Computed properties of Se3S5 (I4/mmm)

This crystal was modelled from Te (P21212) by replacing Te by S, then replacing 37.5% of the S by Se in an ordered pattern.

Method
Structure relaxed by PBE in a DFT program. Relaxed separately: the machine-learned potential PET-OMat-S.

Computing times, on virtual CPUs of a shared Intel Xeon (Granite Rapids) server
Method | k-points | Work | Runs | Total CPU time
PBE | 9×9×9 | 5 cells of 8 atoms, relaxed | 38 | 28 min
r2SCAN+rVV10 | 9×9×9 | 5 cells of 8 atoms, fixed geometry | 8 | 15 min
PET-OMat-S | n/a | 5 cells of 8 atoms, relaxed, some with phonons | 50 | under 20 s
This crystal was computed as one of a series. A total includes any relaxation, mostly from another method's geometry, and further runs for band edges, spin states, other properties or references, whose cells and meshes can differ.

A machine-learned potential finds that this structure, once disturbed, distorts and gains at least 316 meV per atom. The formation energy's elemental references include the S8 molecule. The density of states is a broadened average over interpolated bands, and can be 20% or more from the value at the Fermi level itself.

Structure
{"space_group": "I4/mmm (No. 139)", "abc_angstrom": [7.567, 7.567, 5.401], "angles": [90, 90, 90], "sites": [["Se", "4c", 0, 0.5, 0], ["Se", "2b", 0, 0, 0.5], ["S", "8h", 0.25, 0.25, 0], ["S", "2a", 0, 0, 0]]}

Properties
Property | Method and value
Formation energy (eV/atom) | PBE gives 0.446, PET-OMat-S gives 0.443
Volume per atom (Å³) | PBE gives 19.33, PET-OMat-S gives 19.34
Density of states within 0.4 eV of E_F (states/eV per atom) | PBE gives 0.53

It has no band gap in PBE, and the states at the Fermi level are mainly S p and Se p.

Stability
At 0 K, PET-OMat-S finds almost no stiffness against one strain. In PBE it is unstable against its elements.